Sc4Bi3SbSe4 (I4mm)

This crystal was modelled from ScSbSe (P4/nmm) by replacing 75% of the Sb by Bi in an ordered pattern.

r2SCAN: meta-GGA DFT (our DFT code), gave the structure
PBEsol: plane-wave DFT (our DFT code), relaxed for itself
PET-OMat-S: machine-learned potential, relaxed for itself
N12: plane-wave DFT (VASP), relaxed for itself

Computing times, on virtual CPUs of a shared AMD EPYC server
Method | k-points | One run
r2SCAN (our DFT code) | 7×7×7 | 2.4 min on 1 CPU
PBEsol (our DFT code) | 7×7×7 | 1.7 min on 1 CPU
N12 (VASP) | 7×7×7 | not given
SCAN (VASP) | 7×7×7 | not given
PET-OMat-S | n/a | under 1 s on 1 CPU
One run is the wall time to compute the 12-atom cell from scratch, at fixed geometry with those k-points, plus any analysis of its bands, orbitals and charges, which differs between methods.

N12 is a nonseparable gradient functional of the Minnesota family, fitted to molecules and solids. The density of states is a broadened average over interpolated bands, and can be 20% or more from the value at the Fermi level itself.

Property | r2SCAN | PBEsol | PET-OMat-S | N12
Formation energy (eV/atom) | −1.190 | −1.087 | −1.024 | −0.978
Volume per atom (Å³) | 25.38 | 24.17 | 25.48 | 23.82
Bulk modulus (GPa) | n/a | 56 | 50 | n/a
Density of states within 0.4 eV of E_F (states/eV per atom) | 0.47 | 0.46 | n/a | 0.46
Shear modulus (GPa) | n/a | 35 | 28 | n/a
Debye temperature from elasticity (K) | n/a | 252 | 229 | n/a

It has no band gap in r2SCAN, and the states at the Fermi level are mainly Sc d.

At 0 K, r2SCAN finds no imaginary vibration at the zone centre.

Tetragonal, I4mm (No. 107), with a = 5.480 Å, c = 20.282 Å
Sc 4b (0, 1/2, 0.3115), 2a (0, 0, 0.6847), 2a (0, 0, 0.1893)
Se 4b (0, 1/2, 0.1787), 2a (0, 0, 0.3222), 2a (0, 0, 0.8194)
Bi 4b (0, 1/2, 0.4672), 2a (0, 0, 0.0368)
Sb 2a (0, 0, 0.5328)